Relaxed structures: In4S3Se3

Sheets with different numbers of (001) layers were taken from layered In4S3Se3, stacked as in the bulk. Indices refer to the conventional cell of the ordered crystal (Pm). Each sheet stands free in vacuum, and its atoms and in-plane lattice relaxed.

A sheet of In4S3Se3 (Pm), 1 layer, relaxed in r2SCAN+D3(BJ):
20
Lattice="3.8643 0 0 0 9.586 0 0 0 24.7989" pbc="T T F"
Se 1.932 7.939 6.562
S 0 1.752 7.612
In 0 6.558 7.817
In 1.932 0.293 8.289
Se 1.932 4.732 8.403
In 0 2.773 9.96
S 0 7.738 10.045
Se 1.932 1.135 10.797
In 1.932 6.119 10.809
Se 0 4.558 11.849
S 1.932 7.773 13.281
In 0 9.446 13.9
S 1.932 1.585 14.308
S 0 4.884 15.158
In 1.932 6.492 15.496
Se 0 8.563 16.485
In 1.932 0.985 16.721
In 0 4.426 17.613
S 0 2.021 18.086
Se 1.932 5.942 18.334

A sheet of In4S3Se3 (Pm), 1 layer, relaxed in rVV10:
20
Lattice="3.9452 0 0 0 9.7436 0 0 0 24.7989" pbc="T T F"
Se 1.973 8.094 6.452
S 0 1.854 7.579
In 0 6.666 7.744
In 1.973 0.339 8.173
Se 1.973 4.81 8.315
In 0 2.744 10.028
S 0 7.846 10.027
Se 1.973 1.052 10.788
In 1.973 6.197 10.759
Se 0 4.614 11.88
S 1.973 7.925 13.288
In 0 9.629 13.96
S 1.973 1.652 14.336
S 0 4.908 15.153
In 1.973 6.542 15.463
Se 0 8.733 16.57
In 1.973 1.011 16.804
In 0 4.504 17.672
S 0 2.081 18.2
Se 1.973 6.089 18.336

A sheet of In4S3Se3 (Pm), 2 layers, relaxed in r2SCAN+D3(BJ):
40
Lattice="3.8663 0 0 0 9.6605 0 0 0 38.3891" pbc="T T F"
Se 1.933 8.027 6.579
S 0 1.902 7.463
In 0 6.682 7.89
In 1.933 0.446 8.096
Se 1.933 4.825 8.391
In 0 2.815 9.882
S 0 7.758 10.152
Se 1.933 1.138 10.633
In 1.933 6.125 10.846
Se 0 4.513 11.843
S 1.933 7.715 13.307
In 0 9.387 13.914
S 1.933 1.451 14.261
S 0 4.832 15.177
In 1.933 6.432 15.506
Se 0 8.538 16.507
In 1.933 0.87 16.69
In 0 4.382 17.645
S 0 1.968 17.981
Se 1.933 5.93 18.316
Se 1.933 9.336 20.202
S 0 3.259 21.146
In 0 7.962 21.49
In 1.933 1.762 21.727
Se 1.933 6.141 22.053
In 0 4.141 23.569
S 0 9.091 23.733
Se 1.933 2.448 24.275
In 1.933 7.473 24.469
Se 0 5.873 25.49
S 1.933 9.095 26.923
In 0 1.101 27.532
S 1.933 2.837 27.892
S 0 6.233 28.79
In 1.933 7.837 29.156
Se 0 0.254 30.124
In 1.933 2.275 30.319
In 0 5.739 31.236
S 0 3.326 31.67
Se 1.933 7.245 31.982

A sheet of In4S3Se3 (Pm), 2 layers, relaxed in rVV10:
40
Lattice="3.9511 0 0 0 9.8087 0 0 0 38.3891" pbc="T T F"
Se 1.976 8.14 6.438
S 0 1.951 7.466
In 0 6.733 7.781
In 1.976 0.43 7.995
Se 1.976 4.864 8.283
In 0 2.696 9.983
S 0 7.828 10.089
Se 1.976 0.974 10.636
In 1.976 6.178 10.783
Se 0 4.533 11.856
S 1.976 7.825 13.265
In 0 9.539 13.926
S 1.976 1.488 14.239
S 0 4.833 15.161
In 1.976 6.457 15.444
Se 0 8.685 16.537
In 1.976 0.885 16.738
In 0 4.467 17.709
S 0 2.02 18.047
Se 1.976 6.09 18.297
Se 1.976 9.505 20.111
S 0 3.37 21.157
In 0 8.086 21.435
In 1.976 1.818 21.67
Se 1.976 6.247 21.996
In 0 4.147 23.667
S 0 9.252 23.712
Se 1.976 2.41 24.307
In 1.976 7.612 24.46
Se 0 5.983 25.543
S 1.976 9.3 26.931
In 0 1.196 27.59
S 1.976 2.964 27.929
S 0 6.315 28.804
In 1.976 7.946 29.139
Se 0 0.325 30.203
In 1.976 2.364 30.415
In 0 5.875 31.316
S 0 3.439 31.795
Se 1.976 7.45 32.003
